Relaxed structures: TaVO5

In TaVO5 at 4 GPa, every O atom was replaced by S or Se. Each began in the structure of TaVO5, and the atoms and the lattice relaxed at 4 GPa within its symmetry.

TaVO5 (I4mm), at 4 GPa, relaxed in vdW-DF-C09 (SIESTA):
{"group": "I4mm", "cell": {"a": 5.097, "c": 8.886}, "sites": [["O", "2a", 0, 0, 0.0073], ["O", "8c", 0.2421, 0.2421, 0.2479], ["Ta", "2a", 0, 0, 0.7987], ["V", "2a", 0, 0, 0.2026]]}

TaVS5 (I4mm), at 4 GPa, relaxed in vdW-DF-C09 (SIESTA) (doubtful: it relaxed to a cell whose proportions differ from the given one's by over 8%):
{"group": "I4mm", "cell": {"a": 6.364, "c": 9.585}, "sites": [["S", "2a", 0, 0, 0.0035], ["S", "8c", 0.244, 0.244, 0.2501], ["Ta", "2a", 0, 0, 0.775], ["V", "2a", 0, 0, 0.221]]}

TaVSe5 (I4mm), at 4 GPa, relaxed in vdW-DF-C09 (SIESTA) (doubtful: it relaxed to a cell whose proportions differ from the given one's by over 8%):
{"group": "I4mm", "cell": {"a": 6.728, "c": 9.899}, "sites": [["Se", "2a", 0, 0, 0.0028], ["Se", "8c", 0.2447, 0.2447, 0.2506], ["Ta", "2a", 0, 0, 0.77], ["V", "2a", 0, 0, 0.2249]]}
